Relaxed structures: WSeTe

One point defect at a time was put into WSeTe: Se-on-Te antisite; Se interstitial; W interstitial. The perfect cell has 24 atoms. Its lattice was held, and the atoms relaxed.

A neutral Se-on-Te antisite in WSeTe (P-6m2), 24-atom cell, relaxed in rev-vdW-DF2 (VASP):
{"group": "P3m1", "cell": {"a": 6.829, "c": 13.618}, "sites": [["Se", "1a", 0, 0, 0.1233], ["Se", "1b", "1/3", "2/3", 0.3787], ["Se", "1b", "1/3", "2/3", 0.6207], ["Se", "3d", 0.3325, 0.1662, 0.3786], ["Se", "3d", 0.3337, 0.1669, 0.6207], ["Te", "1a", 0, 0, 0.861], ["Te", "3d", 0.5002, 0.0004, 0.1388], ["Te", "3d", 0.5005, 0.001, 0.8652], ["W", "1a", 0, 0, 0.5], ["W", "1b", "1/3", "2/3", 0.0017], ["W", "3d", 0.3272, 0.1636, 0.0019], ["W", "3d", 0.5001, 0.0001, 0.4996]]}

A neutral Se interstitial in WSeTe (P-6m2), 24-atom cell, spin-polarized, relaxed in rev-vdW-DF2 (VASP):
{"group": "P3m1", "cell": {"a": 6.829, "c": 13.618}, "sites": [["Se", "1a", 0, 0, 0.3632], ["Se", "1a", 0, 0, 0.606], ["Se", "1b", "1/3", "2/3", 0.7418], ["Se", "3d", 0.0041, 0.502, 0.362], ["Se", "3d", 0.5043, 0.0085, 0.6], ["Te", "1c", "2/3", "1/3", 0.1563], ["Te", "1c", "2/3", "1/3", 0.8723], ["Te", "3d", 0.1625, 0.325, 0.8845], ["Te", "3d", 0.1695, 0.339, 0.1539], ["W", "1a", 0, 0, 0.0253], ["W", "1c", "2/3", "1/3", 0.4766], ["W", "3d", 0.1657, 0.3314, 0.4832], ["W", "3d", 0.5047, 0.0095, 0.0164]]}

A neutral W interstitial in WSeTe (P-6m2), 24-atom cell, relaxed in rev-vdW-DF2 (VASP):
{"group": "P3m1", "cell": {"a": 6.829, "c": 13.618}, "sites": [["Se", "1b", "1/3", "2/3", 0.3704], ["Se", "1b", "1/3", "2/3", 0.6253], ["Se", "3d", 0.3308, 0.1654, 0.3805], ["Se", "3d", 0.3427, 0.1713, 0.6195], ["Te", "1c", "2/3", "1/3", 0.1491], ["Te", "1c", "2/3", "1/3", 0.8348], ["Te", "3d", 0.1703, 0.3405, 0.1238], ["Te", "3d", 0.1728, 0.3457, 0.86], ["W", "1a", 0, 0, 0.5024], ["W", "1a", 0, 0, 0.7294], ["W", "1a", 0, 0, 0.9928], ["W", "3d", 0.0203, 0.5101, 0.4976], ["W", "3d", 0.5246, 0.0491, 0.992]]}
